Relaxed structures: ZnS

In ZnS, one Zn atom in 18 was replaced by B, Ag or Bi. All runs used one cell of 36 atoms, in which the atoms and the lattice relaxed.

B substituting for Zn in ZnS (P63mc), 1 in 18, spin-polarized, relaxed in r2SCAN:
{"group": "R3m", "cell": {"a": 11.367, "c": 18.537}, "sites": [["B", "3a", 0, 0, 0.8886], ["S", "3a", 0, 0, 0.3469], ["S", "3a", 0, 0, 0.6799], ["S", "3a", 0, 0, 0.9967], ["S", "9b", 0.1929, 0.0965, 0.8538], ["S", "9b", 0.2211, 0.1105, 0.1776], ["S", "9b", 0.2217, 0.4434, 0.1815], ["S", "18c", 0, 0.3352, 0.0148], ["Zn", "3a", 0, 0, 0.222], ["Zn", "3a", 0, 0, 0.5548], ["Zn", "9b", 0.2179, 0.1089, 0.7253], ["Zn", "9b", 0.2206, 0.1103, 0.0512], ["Zn", "9b", 0.2216, 0.1108, 0.3897], ["Zn", "18c", 0.0011, 0.3304, 0.8889]]}

B substituting for Zn in ZnS (P63mc), 1 in 18, spin-polarized, relaxed in PBEsol:
{"group": "R3m", "cell": {"a": 11.296, "c": 18.419}, "sites": [["B", "3a", 0, 0, 0.8886], ["S", "3a", 0, 0, 0.347], ["S", "3a", 0, 0, 0.6798], ["S", "3a", 0, 0, 0.9966], ["S", "9b", 0.1924, 0.0962, 0.8538], ["S", "9b", 0.221, 0.1105, 0.1775], ["S", "9b", 0.2217, 0.4433, 0.1816], ["S", "18c", 0, 0.3353, 0.0149], ["Zn", "3a", 0, 0, 0.2221], ["Zn", "3a", 0, 0, 0.5546], ["Zn", "9b", 0.2177, 0.1089, 0.7254], ["Zn", "9b", 0.2204, 0.1102, 0.051], ["Zn", "9b", 0.2216, 0.1108, 0.3898], ["Zn", "18c", 0.0012, 0.3302, 0.8889]]}

B substituting for Zn in ZnS (P63mc), 1 in 18, spin-polarized, relaxed in r2SCAN+rVV10:
{"group": "R3m", "cell": {"a": 11.319, "c": 18.484}, "sites": [["B", "3a", 0, 0, 0.8885], ["S", "3a", 0, 0, 0.3468], ["S", "3a", 0, 0, 0.6799], ["S", "3a", 0, 0, 0.9967], ["S", "9b", 0.1932, 0.0966, 0.8538], ["S", "9b", 0.2211, 0.1106, 0.1775], ["S", "9b", 0.2217, 0.4434, 0.1814], ["S", "18c", 0.0019, 0.3334, 0.3481], ["Zn", "3a", 0, 0, 0.2221], ["Zn", "3a", 0, 0, 0.5549], ["Zn", "9b", 0.218, 0.109, 0.7255], ["Zn", "9b", 0.2202, 0.1101, 0.0512], ["Zn", "9b", 0.2217, 0.1108, 0.3897], ["Zn", "18c", 0.001, 0.3303, 0.889]]}

B substituting for Zn in ZnS (P63mc), 1 in 18, spin-polarized, relaxed in HSE12s:
{"group": "R3m", "cell": {"a": 11.442, "c": 18.648}, "sites": [["B", "3a", 0, 0, 0.8894], ["S", "3a", 0, 0, 0.3466], ["S", "3a", 0, 0, 0.6801], ["S", "3a", 0, 0, 0.9962], ["S", "9b", 0.1898, 0.0949, 0.8545], ["S", "9b", 0.2212, 0.1106, 0.1774], ["S", "9b", 0.2218, 0.4437, 0.1815], ["S", "18c", 0.002, 0.3334, 0.3481], ["Zn", "3a", 0, 0, 0.2215], ["Zn", "3a", 0, 0, 0.5546], ["Zn", "9b", 0.2178, 0.1089, 0.7257], ["Zn", "9b", 0.2214, 0.1107, 0.3899], ["Zn", "9b", 0.2214, 0.1107, 0.0511], ["Zn", "18c", 0.0007, 0.3299, 0.8886]]}

Ag substituting for Zn in ZnS (P63mc), 1 in 18, spin-polarized, relaxed in r2SCAN:
{"group": "R3m", "cell": {"a": 11.438, "c": 18.833}, "sites": [["Ag", "3a", 0, 0, 0.8903], ["S", "3a", 0, 0, 0.0217], ["S", "3a", 0, 0, 0.3472], ["S", "3a", 0, 0, 0.6801], ["S", "9b", 0.2164, 0.4328, 0.5102], ["S", "9b", 0.2216, 0.4432, 0.8487], ["S", "9b", 0.2222, 0.4444, 0.18], ["S", "18c", 0.0013, 0.3345, 0.6798], ["Zn", "3a", 0, 0, 0.2225], ["Zn", "3a", 0, 0, 0.5555], ["Zn", "9b", 0.2213, 0.4426, 0.3875], ["Zn", "9b", 0.222, 0.4439, 0.0554], ["Zn", "9b", 0.2222, 0.4444, 0.7243], ["Zn", "18c", 0.0004, 0.3344, 0.2224]]}

Ag substituting for Zn in ZnS (P63mc), 1 in 18, spin-polarized, relaxed in PBEsol:
{"group": "R3m", "cell": {"a": 11.364, "c": 18.695}, "sites": [["Ag", "3a", 0, 0, 0.8905], ["S", "3a", 0, 0, 0.0209], ["S", "3a", 0, 0, 0.3471], ["S", "3a", 0, 0, 0.6802], ["S", "9b", 0.2172, 0.4344, 0.5106], ["S", "9b", 0.2216, 0.4433, 0.8486], ["S", "9b", 0.2222, 0.1111, 0.5134], ["S", "18c", 0.0013, 0.3344, 0.6798], ["Zn", "3a", 0, 0, 0.2224], ["Zn", "3a", 0, 0, 0.5555], ["Zn", "9b", 0.2214, 0.4427, 0.3877], ["Zn", "9b", 0.222, 0.4439, 0.0554], ["Zn", "9b", 0.2222, 0.4444, 0.7242], ["Zn", "18c", 0.0004, 0.3346, 0.2222]]}

Ag substituting for Zn in ZnS (P63mc), 1 in 18, spin-polarized, relaxed in r2SCAN+rVV10:
{"group": "R3m", "cell": {"a": 11.388, "c": 18.78}, "sites": [["Ag", "3a", 0, 0, 0.8907], ["S", "3a", 0, 0, 0.0218], ["S", "3a", 0, 0, 0.3471], ["S", "3a", 0, 0, 0.68], ["S", "9b", 0.2166, 0.4332, 0.51], ["S", "9b", 0.2216, 0.4432, 0.8486], ["S", "9b", 0.2222, 0.4443, 0.18], ["S", "18c", 0.0014, 0.3345, 0.6797], ["Zn", "3a", 0, 0, 0.2225], ["Zn", "3a", 0, 0, 0.5555], ["Zn", "9b", 0.2213, 0.4427, 0.3875], ["Zn", "9b", 0.222, 0.4439, 0.0555], ["Zn", "9b", 0.2221, 0.4442, 0.7245], ["Zn", "18c", 0.0003, 0.3344, 0.2224]]}

Ag substituting for Zn in ZnS (P63mc), 1 in 18, spin-polarized, relaxed in HSE12s:
{"group": "R3m", "cell": {"a": 11.515, "c": 18.989}, "sites": [["Ag", "3a", 0, 0, 0.8911], ["S", "3a", 0, 0, 0.0221], ["S", "3a", 0, 0, 0.3472], ["S", "3a", 0, 0, 0.6799], ["S", "9b", 0.2167, 0.4335, 0.5098], ["S", "9b", 0.2217, 0.4434, 0.8487], ["S", "9b", 0.2221, 0.111, 0.5133], ["S", "18c", 0.0013, 0.3345, 0.6799], ["Zn", "3a", 0, 0, 0.2225], ["Zn", "3a", 0, 0, 0.5555], ["Zn", "9b", 0.2214, 0.4428, 0.3868], ["Zn", "9b", 0.222, 0.4441, 0.0552], ["Zn", "9b", 0.2222, 0.1111, 0.0577], ["Zn", "18c", 0.0001, 0.3334, 0.2227]]}

Bi substituting for Zn in ZnS (P63mc), 1 in 18, spin-polarized, relaxed in r2SCAN:
{"group": "R3m", "cell": {"a": 11.478, "c": 19.124}, "sites": [["Bi", "3a", 0, 0, 0.9092], ["S", "3a", 0, 0, 0.048], ["S", "3a", 0, 0, 0.3467], ["S", "3a", 0, 0, 0.676], ["S", "9b", 0.2119, 0.4238, 0.5025], ["S", "9b", 0.2199, 0.4398, 0.8522], ["S", "9b", 0.2218, 0.4436, 0.1784], ["S", "18c", 0.0041, 0.3369, 0.678], ["Zn", "3a", 0, 0, 0.2223], ["Zn", "3a", 0, 0, 0.5522], ["Zn", "9b", 0.217, 0.434, 0.7301], ["Zn", "9b", 0.2208, 0.4416, 0.3813], ["Zn", "9b", 0.2218, 0.4436, 0.0547], ["Zn", "18c", 0.0018, 0.337, 0.2215]]}

Bi substituting for Zn in ZnS (P63mc), 1 in 18, spin-polarized, relaxed in PBEsol:
{"group": "R3m", "cell": {"a": 11.433, "c": 18.98}, "sites": [["Bi", "3a", 0, 0, 0.9029], ["S", "3a", 0, 0, 0.0433], ["S", "3a", 0, 0, 0.3467], ["S", "3a", 0, 0, 0.6774], ["S", "9b", 0.2105, 0.4209, 0.5037], ["S", "9b", 0.2204, 0.4408, 0.8512], ["S", "9b", 0.2221, 0.4441, 0.179], ["S", "18c", 0.0002, 0.3302, 0.0119], ["Zn", "3a", 0, 0, 0.2224], ["Zn", "3a", 0, 0, 0.5533], ["Zn", "9b", 0.2174, 0.4347, 0.7288], ["Zn", "9b", 0.2208, 0.4415, 0.3816], ["Zn", "9b", 0.2222, 0.4444, 0.0551], ["Zn", "18c", 0.0026, 0.3353, 0.2223]]}

Bi substituting for Zn in ZnS (P63mc), 1 in 18, spin-polarized, relaxed in r2SCAN+rVV10:
{"group": "R3m", "cell": {"a": 11.425, "c": 19.075}, "sites": [["Bi", "3a", 0, 0, 0.91], ["S", "3a", 0, 0, 0.0491], ["S", "3a", 0, 0, 0.3466], ["S", "3a", 0, 0, 0.6755], ["S", "9b", 0.2124, 0.4248, 0.5021], ["S", "9b", 0.2198, 0.4396, 0.8524], ["S", "9b", 0.2217, 0.4434, 0.1782], ["S", "18c", 0.0044, 0.3371, 0.6778], ["Zn", "3a", 0, 0, 0.2223], ["Zn", "3a", 0, 0, 0.5518], ["Zn", "9b", 0.2169, 0.4337, 0.7305], ["Zn", "9b", 0.2209, 0.4418, 0.3809], ["Zn", "9b", 0.2218, 0.4436, 0.0547], ["Zn", "18c", 0.0016, 0.3373, 0.2216]]}

Bi substituting for Zn in ZnS (P63mc), 1 in 18, spin-polarized, relaxed in HSE12s:
{"group": "R3m", "cell": {"a": 11.565, "c": 19.207}, "sites": [["Bi", "3a", 0, 0, 0.9084], ["S", "3a", 0, 0, 0.0463], ["S", "3a", 0, 0, 0.3466], ["S", "3a", 0, 0, 0.6765], ["S", "9b", 0.2124, 0.4248, 0.5034], ["S", "9b", 0.2201, 0.4401, 0.8518], ["S", "9b", 0.2219, 0.4438, 0.1786], ["S", "18c", 0.0037, 0.3366, 0.6782], ["Zn", "3a", 0, 0, 0.2219], ["Zn", "3a", 0, 0, 0.5524], ["Zn", "9b", 0.2171, 0.4342, 0.7295], ["Zn", "9b", 0.2209, 0.4417, 0.3817], ["Zn", "9b", 0.2219, 0.4438, 0.0546], ["Zn", "18c", 0.0014, 0.3315, 0.5547]]}

Bi substituting for Zn in ZnS (P63mc), 1 in 18, spin-polarized, relaxed in HSE06:
{"group": "R3m", "cell": {"a": 11.561, "c": 19.21}, "sites": [["Bi", "3a", 0, 0, 0.9087], ["S", "3a", 0, 0, 0.0467], ["S", "3a", 0, 0, 0.3466], ["S", "3a", 0, 0, 0.6764], ["S", "9b", 0.2124, 0.4248, 0.5033], ["S", "9b", 0.2201, 0.4401, 0.8518], ["S", "9b", 0.2219, 0.4438, 0.1786], ["S", "18c", 0.0038, 0.3367, 0.6782], ["Zn", "3a", 0, 0, 0.2219], ["Zn", "3a", 0, 0, 0.5524], ["Zn", "9b", 0.2171, 0.4341, 0.7295], ["Zn", "9b", 0.2209, 0.4417, 0.3817], ["Zn", "9b", 0.2219, 0.4438, 0.0546], ["Zn", "18c", 0.0016, 0.3316, 0.5547]]}
